Crystal record: In5SiS4 (I4/m)

In5SiS4 was built from Sc5SiS4 (I4/m) by replacing Sc by In.

PBEsol: plane-wave DFT (our DFT code), gave the structure
HSE06: hybrid DFT (our DFT code), relaxed for itself
PET-OMAD-S: machine-learned potential, relaxed for itself
r2SCAN: meta-GGA DFT (VASP), relaxed for itself

Computing times, on virtual CPUs of a shared AMD EPYC server
Method | k-points | One run
PBEsol (our DFT code) | 7×7×7 | 46 s on 1 CPU
rMS-RPBEl (VASP) | 7×7×7 | not given
r2SCAN (VASP) | 7×7×7 | not given
HSE06 (our DFT code) | 7×7×7 | 69 s on 12 CPUs
HISS (our DFT code) | 7×7×7 | 61 s on 12 CPUs
PET-OMAD-S | n/a | under 1 s on 1 CPU
One run is the wall time to compute the 10-atom cell from scratch, at fixed geometry with those k-points, plus any analysis of its bands, orbitals and charges, which differs between methods.

The formation energy's elemental references include the S8 molecule. HSE06 tends to make a metal's bands too wide and its moments too large, so a GGA is often nearer to measurement. The density of states is a broadened average over interpolated bands, and can be 20% or more from the value at the Fermi level itself. A review of the runs doubts the volume per atom and density of states from HSE06 (our DFT code) and HISS (our DFT code), as this method may have relaxed the cell to another structure than the given one.

Property | PBEsol | HSE06 | PET-OMAD-S | r2SCAN
Formation energy (eV/atom) | −0.380 | −0.360 | −0.368 | −0.457
Volume per atom (Å³) | 21.45 | 22.39 | 21.48 | 22.17
Bulk modulus (GPa) | n/a | n/a | 61 | n/a
Density of states at E_F (states/eV per atom) | 0.24 | 0.18 | n/a | 0.22
Highest phonon at Γ (cm⁻¹) | 281 | n/a | 268 | n/a

It has no band gap in PBEsol, and the states at the Fermi level are mainly In s and S p. It has none in HSE06 or HISS either. Local-orbital BLYP in the program SIESTA has no result, as it relaxes the crystal to another structure.

At 0 K, PBEsol finds no imaginary vibration at the zone centre.

The crystal is tetragonal (I4/m). Its primitive cell in fractional coordinates:
a, b, c = 6.815, 6.815, 6.815 Å; α, β, γ = 99.46°, 99.46°, 132.17°
Si 0.5 0.5 0
S 0.0868 0.692 0.7788
S 0.9132 0.308 0.2212
S 0.308 0.0868 0.3948
S 0.692 0.9132 0.6052
In 0 0 0
In 0.2055 0.4052 0.6108
In 0.7945 0.5948 0.3892
In 0.5948 0.2055 0.8003
In 0.4052 0.7945 0.1997